Relaxed structures: Zr5Ga3

In Zr5Ga3, one Zr atom in 20 (8-fold site) was replaced by Ti, V or Hf. All runs used one cell of 32 atoms, in which the atoms and the lattice relaxed.

Ti substituting for Zr (8-fold site) in Zr5Ga3 (P63/mcm), 1 in 20, relaxed in r2SCAN:
{"group": "P312", "cell": {"a": 8.078, "c": 11.431}, "sites": [["Ga", "6l", 0.0002, 0.3922, 0.3742], ["Ga", "6l", 0.005, 0.396, 0.8796], ["Ti", "1c", "1/3", "2/3", 0], ["Zr", "1d", "1/3", "2/3", 0.5], ["Zr", "1e", "2/3", "1/3", 0], ["Zr", "1f", "2/3", "1/3", 0.5], ["Zr", "2h", "1/3", "2/3", 0.2463], ["Zr", "2i", "2/3", "1/3", 0.2477], ["Zr", "6l", 0.0003, 0.2437, 0.6257], ["Zr", "6l", 0.2436, 0.0009, 0.1243]]}

Ti substituting for Zr (8-fold site) in Zr5Ga3 (P63/mcm), 1 in 20, relaxed in PBEsol:
{"group": "P312", "cell": {"a": 8.07, "c": 11.021}, "sites": [["Ga", "6l", 0, 0.3907, 0.3742], ["Ga", "6l", 0.006, 0.396, 0.8794], ["Ti", "1c", "1/3", "2/3", 0], ["Zr", "1d", "1/3", "2/3", 0.5], ["Zr", "1e", "2/3", "1/3", 0], ["Zr", "1f", "2/3", "1/3", 0.5], ["Zr", "2h", "1/3", "2/3", 0.2472], ["Zr", "2i", "2/3", "1/3", 0.2466], ["Zr", "6l", 0.2426, 0.0009, 0.1245], ["Zr", "6l", 0.2433, 0.0001, 0.6257]]}

Ti substituting for Zr (8-fold site) in Zr5Ga3 (P63/mcm), 1 in 20, relaxed in HSE06:
{"group": "P312", "cell": {"a": 8.045, "c": 11.522}, "sites": [["Ga", "6l", 0.0002, 0.3926, 0.374], ["Ga", "6l", 0.0047, 0.3962, 0.8797], ["Ti", "1c", "1/3", "2/3", 0], ["Zr", "1d", "1/3", "2/3", 0.5], ["Zr", "1e", "2/3", "1/3", 0], ["Zr", "1f", "2/3", "1/3", 0.5], ["Zr", "2h", "1/3", "2/3", 0.2463], ["Zr", "2i", "2/3", "1/3", 0.2478], ["Zr", "6l", 0.0004, 0.2441, 0.6256], ["Zr", "6l", 0.2439, 0.001, 0.1242]]}

Ti substituting for Zr (8-fold site) in Zr5Ga3 (P63/mcm), 1 in 20, relaxed in HSE12s:
{"group": "P312", "cell": {"a": 8.056, "c": 11.516}, "sites": [["Ga", "6l", 0.0002, 0.3927, 0.374], ["Ga", "6l", 0.0047, 0.3962, 0.8798], ["Ti", "1c", "1/3", "2/3", 0], ["Zr", "1d", "1/3", "2/3", 0.5], ["Zr", "1e", "2/3", "1/3", 0], ["Zr", "1f", "2/3", "1/3", 0.5], ["Zr", "2h", "1/3", "2/3", 0.2464], ["Zr", "2i", "2/3", "1/3", 0.2478], ["Zr", "6l", 0.0004, 0.2439, 0.6256], ["Zr", "6l", 0.2438, 0.001, 0.1241]]}

V substituting for Zr (8-fold site) in Zr5Ga3 (P63/mcm), 1 in 20, relaxed in r2SCAN:
{"group": "P312", "cell": {"a": 8.081, "c": 11.318}, "sites": [["Ga", "6l", 0.0007, 0.3927, 0.3731], ["Ga", "6l", 0.0076, 0.398, 0.8831], ["V", "1c", "1/3", "2/3", 0], ["Zr", "1d", "1/3", "2/3", 0.5], ["Zr", "1e", "2/3", "1/3", 0], ["Zr", "1f", "2/3", "1/3", 0.5], ["Zr", "2h", "1/3", "2/3", 0.2402], ["Zr", "2i", "2/3", "1/3", 0.2456], ["Zr", "6l", 0.0005, 0.2439, 0.6264], ["Zr", "6l", 0.243, 0.001, 0.1234]]}

V substituting for Zr (8-fold site) in Zr5Ga3 (P63/mcm), 1 in 20, relaxed in PBEsol:
{"group": "P312", "cell": {"a": 8.049, "c": 11.01}, "sites": [["Ga", "6l", 0.0006, 0.3921, 0.3734], ["Ga", "6l", 0.0087, 0.3988, 0.883], ["V", "1c", "1/3", "2/3", 0], ["Zr", "1d", "1/3", "2/3", 0.5], ["Zr", "1e", "2/3", "1/3", 0], ["Zr", "1f", "2/3", "1/3", 0.5], ["Zr", "2h", "1/3", "2/3", 0.2417], ["Zr", "2i", "2/3", "1/3", 0.2448], ["Zr", "6l", 0.0003, 0.2437, 0.6266], ["Zr", "6l", 0.2426, 0.0011, 0.1238]]}

V substituting for Zr (8-fold site) in Zr5Ga3 (P63/mcm), 1 in 20, relaxed in HSE06:
{"group": "P312", "cell": {"a": 8.064, "c": 11.37}, "sites": [["Ga", "6l", 0.0009, 0.393, 0.373], ["Ga", "6l", 0.0064, 0.3972, 0.8826], ["V", "1c", "1/3", "2/3", 0], ["Zr", "1d", "1/3", "2/3", 0.5], ["Zr", "1e", "2/3", "1/3", 0], ["Zr", "1f", "2/3", "1/3", 0.5], ["Zr", "2h", "1/3", "2/3", 0.2375], ["Zr", "2i", "2/3", "1/3", 0.2457], ["Zr", "6l", 0.0006, 0.2441, 0.6261], ["Zr", "6l", 0.2426, 0.0011, 0.1232]]}

V substituting for Zr (8-fold site) in Zr5Ga3 (P63/mcm), 1 in 20, relaxed in HSE12s:
{"group": "P312", "cell": {"a": 8.068, "c": 11.396}, "sites": [["Ga", "6l", 0.0012, 0.3934, 0.373], ["Ga", "6l", 0.006, 0.3973, 0.8824], ["V", "1c", "1/3", "2/3", 0], ["Zr", "1d", "1/3", "2/3", 0.5], ["Zr", "1e", "2/3", "1/3", 0], ["Zr", "1f", "2/3", "1/3", 0.5], ["Zr", "2h", "1/3", "2/3", 0.2374], ["Zr", "2i", "2/3", "1/3", 0.2464], ["Zr", "6l", 0.0006, 0.244, 0.6261], ["Zr", "6l", 0.2427, 0.0011, 0.1232]]}

Hf substituting for Zr (8-fold site) in Zr5Ga3 (P63/mcm), 1 in 20, relaxed in r2SCAN:
{"group": "P312", "cell": {"a": 8.088, "c": 11.502}, "sites": [["Ga", "6l", 0.0015, 0.3931, 0.8759], ["Ga", "6l", 0.3921, 0.0003, 0.3749], ["Hf", "1c", "1/3", "2/3", 0], ["Zr", "1d", "1/3", "2/3", 0.5], ["Zr", "1e", "2/3", "1/3", 0], ["Zr", "1f", "2/3", "1/3", 0.5], ["Zr", "2h", "1/3", "2/3", 0.2508], ["Zr", "2i", "2/3", "1/3", 0.2492], ["Zr", "6l", 0.0001, 0.2431, 0.6252], ["Zr", "6l", 0.2433, 0.0001, 0.1248]]}

Hf substituting for Zr (8-fold site) in Zr5Ga3 (P63/mcm), 1 in 20, relaxed in PBEsol:
{"group": "P312", "cell": {"a": 8.083, "c": 11.095}, "sites": [["Ga", "6l", 0.0019, 0.3922, 0.8754], ["Ga", "6l", 0.3904, 0.0007, 0.3751], ["Hf", "1c", "1/3", "2/3", 0], ["Zr", "1d", "1/3", "2/3", 0.5], ["Zr", "1e", "2/3", "1/3", 0], ["Zr", "1f", "2/3", "1/3", 0.5], ["Zr", "2h", "1/3", "2/3", 0.2529], ["Zr", "2i", "2/3", "1/3", 0.2491], ["Zr", "6l", 0.2426, 0.0002, 0.625], ["Zr", "6l", 0.2428, 0.0001, 0.125]]}

Hf substituting for Zr (8-fold site) in Zr5Ga3 (P63/mcm), 1 in 20, relaxed in HSE06:
{"group": "P312", "cell": {"a": 8.059, "c": 11.591}, "sites": [["Ga", "6l", 0.0008, 0.3928, 0.8756], ["Ga", "6l", 0.3923, 0.0002, 0.3749], ["Hf", "1c", "1/3", "2/3", 0], ["Zr", "1d", "1/3", "2/3", 0.5], ["Zr", "1e", "2/3", "1/3", 0], ["Zr", "1f", "2/3", "1/3", 0.5], ["Zr", "2h", "1/3", "2/3", 0.2503], ["Zr", "2i", "2/3", "1/3", 0.2494], ["Zr", "6l", 0.0001, 0.2437, 0.6251], ["Zr", "6l", 0.2437, 0.0001, 0.1248]]}

Hf substituting for Zr (8-fold site) in Zr5Ga3 (P63/mcm), 1 in 20, relaxed in HSE12s:
{"group": "P312", "cell": {"a": 8.072, "c": 11.586}, "sites": [["Ga", "6l", 0.0007, 0.3928, 0.8755], ["Ga", "6l", 0.3923, 0.0002, 0.3749], ["Hf", "1c", "1/3", "2/3", 0], ["Zr", "1d", "1/3", "2/3", 0.5], ["Zr", "1e", "2/3", "1/3", 0], ["Zr", "1f", "2/3", "1/3", 0.5], ["Zr", "2h", "1/3", "2/3", 0.2504], ["Zr", "2i", "2/3", "1/3", 0.2495], ["Zr", "6l", 0.0001, 0.2435, 0.6251], ["Zr", "6l", 0.2435, 0.0001, 0.1248]]}
